Monoclinic Li3AgBr3I from first principles

Li3AgBr3I was derived from Ag4Br3I (I-42m) by replacing 75% of the Ag by Na in an ordered pattern, then replacing Na by Li.

The geometry is from r2SCAN (our DFT code, 500 eV cutoff) under symmetry constraints. Values from the hybrid HSE06 (our DFT code) and PBEsol (our DFT code) follow a separate relaxation.

Computing times, on virtual CPUs of a shared AMD EPYC server
Method | k-points | One run
r2SCAN (our DFT code) | 5×5×6 | 1.7 min on 1 CPU
PBEsol (our DFT code) | 5×5×6 | 44 s on 1 CPU
r2SCAN+SOC (our DFT code) | 5×5×6 | 81 s on 2 CPUs
RS-DDH (VASP) | 3×3×3 | not given
HSE06 (our DFT code) | 3×3×3 | 70 s on 1 CPU
One run is the wall time to compute the 8-atom cell from scratch, at fixed geometry with those k-points, plus any analysis of its bands, orbitals and charges, which differs between methods. One run of RS-DDH (VASP) leaves out the run for its permittivity. Semilocal runs correct the energies, forces and stresses of HSE06 (our DFT code) for a coarse k-mesh, and a single run's time leaves them out.

Spin-orbit coupling is left out of the properties listed below, though the crystal holds I. The formation energy's elemental references include the Br2 molecule and the I2 molecule. The HSE06 k-mesh is coarse, which can put its gap about 0.05 eV off.

data_Li3AgBr3I
_symmetry_space_group_name_H-M 'Cm'
_symmetry_Int_Tables_number 8
_cell_length_a 8.614
_cell_length_b 8.607
_cell_length_c 7.402
_cell_angle_alpha 90
_cell_angle_beta 125.46
_cell_angle_gamma 90
loop_
_atom_site_label
_atom_site_fract_x
_atom_site_fract_y
_atom_site_fract_z
Br1 0.4834 0 0.9911
Br2 0.0038 0.2609 0.5116
Li1 0.3651 0.2341 0.7366
Li2 0.4003 0 0.2673
Ag1 0.8709 0 0.2533
I1 0.0077 0 0.9919

At 0 K, r2SCAN finds no imaginary vibration at the zone centre.

Property | Method and value
Band gap (eV) | r2SCAN gives 3.66, HSE06 gives 4.34, PBEsol gives 3.09
Formation energy (eV/atom) | r2SCAN gives −1.434, HSE06 gives −1.375, PBEsol gives −1.278
Volume per atom (Å³) | r2SCAN gives 27.94, HSE06 gives 28.21, PBEsol gives 27.02
Mean static permittivity | r2SCAN gives 5.2, PBEsol gives 5.3
Bulk modulus (GPa) | HSE06 gives 20, PBEsol gives 22

In r2SCAN the gap is nearly direct; the valence edge is mainly I p, Ag d and Br p. The hybrid RS-DDH in the program VASP disagrees on the band gap, giving 5.54 eV.